Cubic HfRuCoSi from first principles

HfRuCoSi was built from HfRuCoAl (F-43m) by replacing Al by Si.

How was it computed?
The geometry is from PBEsol (our DFT code, 420 eV cutoff) under symmetry constraints. Values from the hybrid HSE06 (our DFT code) follow a separate relaxation.

Computing times, on virtual CPUs of a shared AMD EPYC server
Method | k-points | One run
PBEsol (our DFT code) | 10×10×10 | 28 s on 1 CPU
r2SCAN (our DFT code) | 10×10×10 | 42 s on 1 CPU
OFR2 (VASP) | 10×10×10 | not given
HSEsol (our DFT code) | 8×8×8 | 31 s on 6 CPUs
HSE06 (our DFT code) | 8×8×8 | 44 s on 6 CPUs
RPA@PBEsol (VASP) | n/a | not given
PBEsol+DMFT (w2dynamics) | 18×18×18 | not given
One run is the wall time to compute the 4-atom cell from scratch, at fixed geometry with those k-points, plus any analysis of its bands, orbitals and charges, which differs between methods. The RPA's time for a cell covers about twenty starts of its program, on the primitive cell and several k-meshes, which count as one run. DMFT's k-points and times are for primitive cells, which can have fewer atoms, and one run covers its bands and all the iterations of its loop.

The plasma energy is the unscreened one, from the bands' slopes on the Fermi surface, which was sampled on a fine grid of its own, and not on the k-mesh. It is not the plasmon's energy, which is shifted by transitions between bands. Among metals that have been measured, Drude fits to optical data mostly come within 10% of such values for simple and noble metals. They are up to about 40% lower for transition metals and their compounds, and lower still for strongly correlated ones. Spin-orbit coupling can matter with Hf: in tests on metals with 5d elements, it lowered the plasma energy by 5% typically and 17% at most. HSE06 tends to make a metal's bands too wide and its moments too large, so a GGA is often nearer to measurement. Bulk HfRuCoSi was computed with parallel spins. At its relaxed geometry under PBEsol, one antiparallel start ends within 15 meV per magnetic atom, so the true order is left open.

Where are the atoms?
{"space_group": "F-43m (No. 216)", "abc_angstrom": [6.026, 6.026, 6.026], "angles": [90, 90, 90], "sites": [["Si", "4b", 0, 0, 0.5], ["Co", "4c", 0.25, 0.25, 0.25], ["Ru", "4d", 0.25, 0.25, 0.75], ["Hf", "4a", 0, 0, 0]]}

What does the calculation predict?
Property | Method and value
Formation energy (eV/atom) | PBEsol gives −0.620, HSE06 gives −0.746
Spin moment per atom (μB) | PBEsol gives 0.25, HSE06 gives 0.25
Volume per atom (Å³) | PBEsol gives 13.67, HSE06 gives 14.05
Drude plasma energy (mean over directions), in eV | PBEsol gives 2.88

It has no band gap in PBEsol, and the states at the Fermi level are mainly Co d and Ru d. It has none in HSEsol or HSE06 either. Dynamical mean-field theory (PBEsol+DMFT in w2dynamics; U = 7.3 eV and J = 0.88 eV on Co d; U = 4.7 eV and J = 0.62 eV on Ru d) describes the paramagnet at 600 K. Such results depend on U and J. The paramagnet is a metal whose quasiparticles are damped, so its mass enhancement is rough. It has a mass enhancement of 1.8 and no large unscreened d moment.

What is known of its stability?
At 0 K, PBEsol finds no imaginary vibration at the zone centre. The RPA's numerical error is about 5 meV per atom in a crystal with a clear gap and 15 in one without (40 in a magnetic metal), or at times three times that, so it doesn't resolve smaller differences. Its formation energies count from magnetic elements whose own energies can be 0.1 to 0.2 eV per atom off. In RPA@PBEsol (VASP), at the PBEsol geometry and so with some strain energy, this crystal's formation energy from the elements is −0.539 eV/atom.